Trigonal Hg7S2Se2Te3 from first principles

The starting structure is that of HgTe (F-43m), with 2/7 of the Te replaced by Se and 2/7 of the Te replaced by S in one ordered arrangement.

Method
The geometry is from PBEsol (our DFT code, 420 eV cutoff) under symmetry constraints. Values from the machine-learned potential PET-OMat-S follow a separate relaxation.

Computing times, on virtual CPUs of a shared AMD EPYC server
Method | k-points | One run
PBEsol (our DFT code) | 6×6×6 | 2.2 min on 2 CPUs
r2SCAN (our DFT code) | 6×6×6 | 3.2 min on 2 CPUs
HSE06 (our DFT code) | 4×4×4 | 3.2 min on 8 CPUs
HISS+SOC (our DFT code) | 4×4×4 | 8.1 min on 16 CPUs
PET-OMat-S | n/a | under 1 s on 1 CPU
One run is the wall time to compute the 14-atom cell from scratch, at fixed geometry with those k-points, plus any analysis of its bands, orbitals and charges, which differs between methods.

The formation energy's elemental references include the S8 molecule. For the thermal conductivity, force constants were fitted to randomly displaced supercells, with k-meshes of their own, for the phonons' Boltzmann equation with three-phonon, four-phonon and isotope scattering. The crystal is perfect, ordered and at its 0 K volume, and conduction and scattering by electrons are left out. With PBEsol, half of about 90 measured crystals came within a fifth and nine in ten within a factor of 1.7, not counting the softest and most anharmonic, for which no value is given. Heat that tunnels between modes is added, by Wigner's formula. Where a gap was too narrow for Born charges, long-range dipole forces are left out, which in tests changed a value by up to about 10%. Where vibrations are sensitive to thermal motion, as here, PBEsol has typically come out a sixth too low. A random alloy can conduct several times less than an ordered one, and tens of times less if its masses differ widely.

Properties
Method | Formation energy (eV/atom) | Volume per atom (Å³) | Mean lattice thermal conductivity at 300 K (W/(m K)) | Bulk modulus (GPa)
PBEsol | −0.149 | 30.17 | 0.56 | 48
PET-OMat-S | −0.133 | 32.27 | n/a | 38

It has no band gap in PBEsol. LMBJ in the program VASP has no result, as it failed a test of convergence.

Stability
At 0 K, PBEsol finds no imaginary vibration at the zone centre.

Structure
The crystal is trigonal (R3m). Its primitive cell in fractional coordinates:
a, b, c = 4.399, 4.399, 25.33 Å; α, β, γ = 94.98°, 94.98°, 60°
S 0.966 0.966 0.898
S 0.1069 0.1069 0.3207
Se 0.8186 0.8186 0.4558
Se 0.6777 0.6777 0.0331
Te 0.253 0.253 0.7589
Te 0.5348 0.5348 0.6044
Te 0.3938 0.3938 0.1813
Hg 0.9999 0.9999 0.9996
Hg 0.2904 0.2904 0.8713
Hg 0.5715 0.5715 0.7146
Hg 0.8533 0.8533 0.5599
Hg 0.1406 0.1406 0.4217
Hg 0.431 0.431 0.293
Hg 0.7125 0.7125 0.1376